Relaxed structures: MnAl

In MnAl, one Al atom in 16 was replaced by Mg or Ag. All runs used one cell of 32 atoms, in which the atoms and the lattice relaxed.

Mg substituting for Al in MnAl (Pm-3m), 1 in 16, spin-polarized, relaxed in r2SCAN:
{"group": "Fm-3m", "cell": {"a": 12.179}, "sites": [["Al", "4b", 0, 0, 0.5], ["Al", "8c", 0.25, 0.25, 0.25], ["Al", "24d", 0, 0.25, 0.25], ["Al", "24e", 0, 0, 0.249], ["Mg", "4a", 0, 0, 0], ["Mn", "32f", 0.1248, 0.1248, 0.3752], ["Mn", "32f", 0.127, 0.127, 0.127]]}

Mg substituting for Al in MnAl (Pm-3m), 1 in 16, spin-polarized, relaxed in PBEsol:
{"group": "Fm-3m", "cell": {"a": 11.7}, "sites": [["Al", "4b", 0, 0, 0.5], ["Al", "8c", 0.25, 0.25, 0.25], ["Al", "24d", 0, 0.25, 0.25], ["Al", "24e", 0, 0, 0.2499], ["Mg", "4a", 0, 0, 0], ["Mn", "32f", 0.1253, 0.1253, 0.3747], ["Mn", "32f", 0.1271, 0.1271, 0.1271]]}

Mg substituting for Al in MnAl (Pm-3m), 1 in 16, spin-polarized, relaxed in HSE06:
{"group": "Fm-3m", "cell": {"a": 12.478}, "sites": [["Al", "4b", 0, 0, 0.5], ["Al", "8c", 0.25, 0.25, 0.25], ["Al", "24d", 0, 0.25, 0.25], ["Al", "24e", 0, 0, 0.2482], ["Mg", "4a", 0, 0, 0], ["Mn", "32f", 0.1247, 0.1247, 0.3753], ["Mn", "32f", 0.1267, 0.1267, 0.1267]]}

Ag substituting for Al in MnAl (Pm-3m), 1 in 16, spin-polarized, relaxed in r2SCAN:
{"group": "Fm-3m", "cell": {"a": 12.191}, "sites": [["Ag", "4a", 0, 0, 0], ["Al", "4b", 0, 0, 0.5], ["Al", "8c", 0.25, 0.25, 0.25], ["Al", "24d", 0, 0.25, 0.25], ["Al", "24e", 0, 0, 0.2485], ["Mn", "32f", 0.1245, 0.1245, 0.3755], ["Mn", "32f", 0.128, 0.128, 0.128]]}

Ag substituting for Al in MnAl (Pm-3m), 1 in 16, spin-polarized, relaxed in PBEsol:
{"group": "Fm-3m", "cell": {"a": 11.715}, "sites": [["Ag", "4a", 0, 0, 0], ["Al", "4b", 0, 0, 0.5], ["Al", "8c", 0.25, 0.25, 0.25], ["Al", "24d", 0, 0.25, 0.25], ["Al", "24e", 0, 0, 0.2497], ["Mn", "32f", 0.1252, 0.1252, 0.3748], ["Mn", "32f", 0.1279, 0.1279, 0.1279]]}

Ag substituting for Al in MnAl (Pm-3m), 1 in 16, spin-polarized, relaxed in HSE06:
{"group": "Fm-3m", "cell": {"a": 12.492}, "sites": [["Ag", "4a", 0, 0, 0], ["Al", "4b", 0, 0, 0.5], ["Al", "8c", 0.25, 0.25, 0.25], ["Al", "24d", 0, 0.25, 0.25], ["Al", "24e", 0, 0, 0.2481], ["Mn", "32f", 0.1248, 0.1248, 0.3752], ["Mn", "32f", 0.1271, 0.1271, 0.1271]]}
